Relaxed structures: Mn3Fe3Sn2

In Mn3Fe3Sn2, every Mn atom was replaced by Ti, Cr or Ni. Each began in the structure of Mn3Fe3Sn2, and the atoms and the lattice relaxed within its symmetry.

Ti3Fe3Sn2 (P-6m2), spin-polarized, relaxed in PBEsol (VASP):
{"group": "P-6m2", "cell": {"a": 5.673, "c": 4.418}, "sites": [["Fe", "3k", 0.2872, 0.1436, 0.5], ["Sn", "1d", "1/3", "2/3", 0.5], ["Sn", "1e", "2/3", "1/3", 0], ["Ti", "3j", 0.1589, 0.3177, 0]]}

Cr3Fe3Sn2 (P-6m2), spin-polarized, relaxed in PBEsol (VASP):
{"group": "P-6m2", "cell": {"a": 5.405, "c": 4.285}, "sites": [["Cr", "3j", 0.1404, 0.2808, 0], ["Fe", "3k", 0.3001, 0.15, 0.5], ["Sn", "1d", "1/3", "2/3", 0.5], ["Sn", "1e", "2/3", "1/3", 0]]}

Ti3Fe3Sn2 (P-6m2), held on the lattice of Mn3Fe3Sn2, spin-polarized, relaxed in PBEsol (VASP):
{"group": "P-6m2", "cell": {"a": 5.393, "c": 4.187}, "sites": [["Fe", "3k", 0.3142, 0.1571, 0.5], ["Sn", "1d", "1/3", "2/3", 0.5], ["Sn", "1e", "2/3", "1/3", 0], ["Ti", "3j", 0.1557, 0.3114, 0]]}
